Computed properties of Cs4RbF5 (C2/m)

The starting structure is that of CsF (Fm-3m), with 1/5 of the Cs replaced by Rb in one ordered arrangement.

Method
PBE: plane-wave DFT (Quantum ESPRESSO), gave the structure
HSE06@PBE: hybrid DFT (GPAW), at the PBE geometry
PET-MAD-S 1.6: machine-learned potential, relaxed for itself

Computing times, on virtual CPUs of a shared server
Method | k-points | One run
PBE (Quantum ESPRESSO) | 6×6×6 | 4.9 min on 16 CPUs
HSE06@PBE (GPAW) | 4×4×4 | not given
PET-MAD-S 1.6 | n/a | under 1 s on 1 CPU
One run is the wall time to compute the 10-atom cell from scratch, at fixed geometry with those k-points, plus any analysis of its bands, orbitals and charges, which differs between methods.

Properties
Method | Band gap (eV) | Formation energy (eV/atom) | Volume per atom (Å³) | Bulk modulus (GPa)
PBE | 5.33 | −2.673 | 27.56 | n/a
HSE06@PBE | 7.25 | n/a | n/a | n/a
PET-MAD-S 1.6 | n/a | −2.880 | 26.19 | 24

In PBE the gap is indirect; the valence edge is mainly F p; the conduction edge is mainly Cs s.

Stability
At 0 K, PET-MAD-S 1.6 finds no imaginary vibration in a supercell of 80 atoms.

Structure
data_Cs4RbF5
_symmetry_space_group_name_H-M 'C2/m'
_symmetry_Int_Tables_number 12
_cell_length_a 14.174
_cell_length_b 4.268
_cell_length_c 10.474
_cell_angle_alpha 90
_cell_angle_beta 119.54
_cell_angle_gamma 90
loop_
_atom_site_label
_atom_site_fract_x
_atom_site_fract_y
_atom_site_fract_z
F1 0.6957 0 0.2904
F2 0.0943 0 0.9057
F3 0 0.5 0.5
Rb1 0 0.5 0
Cs1 0.0995 0 0.3961
Cs2 0.2991 0 0.1968

Cs has 6 F at 3.00 to 3.13 Å; Rb has 6 F at 2.94 Å.